Relaxed structures: Rh

A uniaxial stress strained pure Rh along [110]. Positive strain is tensile. The atoms and the rest of the lattice relaxed, so that the only stress is the imposed one.

Rh (Fm-3m), relaxed in r2SCAN-L (VASP):
{"group": "Fm-3m", "cell": {"a": 3.828}, "sites": [["Rh", "4a", 0, 0, 0]]}

Rh (Fm-3m), -1% uniaxial strain along [110], relaxed in r2SCAN (our DFT code):
{"group": "Immm", "cell": {"a": 2.66, "b": 2.689, "c": 3.815}, "sites": [["Rh", "2a", 0, 0, 0]]}

Rh (Fm-3m), -1% uniaxial strain along [110], relaxed in PBEsol (our DFT code):
{"group": "Immm", "cell": {"a": 2.646, "b": 2.674, "c": 3.796}, "sites": [["Rh", "2a", 0, 0, 0]]}

Rh (Fm-3m), -1% uniaxial strain along [110], relaxed in r2SCAN-L (VASP):
{"group": "Immm", "cell": {"a": 2.68, "b": 2.709, "c": 3.844}, "sites": [["Rh", "2a", 0, 0, 0]]}

Rh (Fm-3m), +1% uniaxial strain along [110], relaxed in r2SCAN (our DFT code):
{"group": "Immm", "cell": {"a": 2.685, "b": 2.714, "c": 3.785}, "sites": [["Rh", "2a", 0, 0, 0]]}

Rh (Fm-3m), +1% uniaxial strain along [110], relaxed in PBEsol (our DFT code):
{"group": "Immm", "cell": {"a": 2.671, "b": 2.699, "c": 3.764}, "sites": [["Rh", "2a", 0, 0, 0]]}

Rh (Fm-3m), +1% uniaxial strain along [110], relaxed in r2SCAN-L (VASP):
{"group": "Immm", "cell": {"a": 2.705, "b": 2.734, "c": 3.813}, "sites": [["Rh", "2a", 0, 0, 0]]}

Rh (Fm-3m), +2% uniaxial strain along [110], relaxed in r2SCAN (our DFT code):
{"group": "Immm", "cell": {"a": 2.683, "b": 2.74, "c": 3.769}, "sites": [["Rh", "2a", 0, 0, 0]]}

Rh (Fm-3m), +2% uniaxial strain along [110], relaxed in PBEsol (our DFT code):
{"group": "Immm", "cell": {"a": 2.669, "b": 2.726, "c": 3.748}, "sites": [["Rh", "2a", 0, 0, 0]]}

Rh (Fm-3m), +2% uniaxial strain along [110], relaxed in r2SCAN-L (VASP):
{"group": "Immm", "cell": {"a": 2.703, "b": 2.761, "c": 3.798}, "sites": [["Rh", "2a", 0, 0, 0]]}

Rh (Fm-3m), +2% uniaxial strain along [110], other dimensions held, relaxed in r2SCAN (our DFT code):
{"group": "Immm", "cell": {"a": 2.687, "b": 2.74, "c": 3.8}, "sites": [["Rh", "2a", 0, 0, 0]]}

Rh (Fm-3m), +2% uniaxial strain along [110], other dimensions held, relaxed in PBEsol (our DFT code):
{"group": "Immm", "cell": {"a": 2.673, "b": 2.726, "c": 3.78}, "sites": [["Rh", "2a", 0, 0, 0]]}

Rh (Fm-3m), +2% uniaxial strain along [110], other dimensions held, relaxed in r2SCAN-L (VASP):
{"group": "Immm", "cell": {"a": 2.707, "b": 2.761, "c": 3.828}, "sites": [["Rh", "2a", 0, 0, 0]]}
